Relaxed structures: TaNb3S8

Biaxial strain was applied to TaNb3S8 in the (001) plane. Positive strain is tensile. Indices refer to the conventional cell of the ordered crystal (P2/m). On the hexagonal axes of the simpler crystal in which Nb and Ta aren't told apart, (001) is of the type {0001}. The atoms and the rest of the lattice relaxed, so that the only stress is the imposed one.

TaNb3S8 (P2/m), -2% biaxial strain in the (001) plane, relaxed in PBE+D3(BJ) (VASP):
{"group": "P2/m", "cell": {"a": 5.639, "b": 3.259, "c": 12.101, "beta": 98.85}, "sites": [["Nb", "1e", 0.5, 0.5, 0], ["Nb", "1f", 0, 0.5, 0.5], ["Nb", "1g", 0.5, 0, 0.5], ["S", "2m", 0.1232, 0, 0.3678], ["S", "2m", 0.3757, 0, 0.1321], ["S", "2n", 0.1221, 0.5, 0.8681], ["S", "2n", 0.3769, 0.5, 0.6323], ["Ta", "1a", 0, 0, 0]]}

TaNb3S8 (P2/m), -1% biaxial strain in the (001) plane, relaxed in PBE+D3(BJ) (VASP):
{"group": "P2/m", "cell": {"a": 5.697, "b": 3.292, "c": 12.07, "beta": 99.05}, "sites": [["Nb", "1e", 0.5, 0.5, 0], ["Nb", "1f", 0, 0.5, 0.5], ["Nb", "1g", 0.5, 0, 0.5], ["S", "2m", 0.1231, 0, 0.3686], ["S", "2m", 0.3757, 0, 0.1313], ["S", "2n", 0.1218, 0.5, 0.8689], ["S", "2n", 0.3771, 0.5, 0.6314], ["Ta", "1a", 0, 0, 0]]}

TaNb3S8 (P2/m), +1% biaxial strain in the (001) plane, relaxed in PBE+D3(BJ) (VASP):
{"group": "P2/m", "cell": {"a": 5.812, "b": 3.358, "c": 11.996, "beta": 99.42}, "sites": [["Nb", "1e", 0.5, 0.5, 0], ["Nb", "1f", 0, 0.5, 0.5], ["Nb", "1g", 0.5, 0, 0.5], ["S", "2m", 0.123, 0, 0.3702], ["S", "2m", 0.3754, 0, 0.1298], ["S", "2n", 0.1214, 0.5, 0.8704], ["S", "2n", 0.3771, 0.5, 0.6299], ["Ta", "1a", 0, 0, 0]]}

TaNb3S8 (P2/m), +2% biaxial strain in the (001) plane, relaxed in PBE+D3(BJ) (VASP):
{"group": "P2/m", "cell": {"a": 5.869, "b": 3.392, "c": 11.948, "beta": 99.54}, "sites": [["Nb", "1e", 0.5, 0.5, 0], ["Nb", "1f", 0, 0.5, 0.5], ["Nb", "1g", 0.5, 0, 0.5], ["S", "2m", 0.1233, 0, 0.3709], ["S", "2m", 0.375, 0, 0.129], ["S", "2n", 0.1215, 0.5, 0.8711], ["S", "2n", 0.3768, 0.5, 0.6292], ["Ta", "1a", 0, 0, 0]]}

TaNb3S8 (P2/m), +2% biaxial strain in the (001) plane, other dimensions held, relaxed in PBE+D3(BJ) (VASP):
{"group": "P2/m", "cell": {"a": 5.869, "b": 3.392, "c": 12.044, "beta": 99.46}, "sites": [["Nb", "1e", 0.5, 0.5, 0], ["Nb", "1f", 0, 0.5, 0.5], ["Nb", "1g", 0.5, 0, 0.5], ["S", "2m", 0.1236, 0, 0.3718], ["S", "2m", 0.3746, 0, 0.1281], ["S", "2n", 0.1219, 0.5, 0.872], ["S", "2n", 0.3765, 0.5, 0.6282], ["Ta", "1a", 0, 0, 0]]}
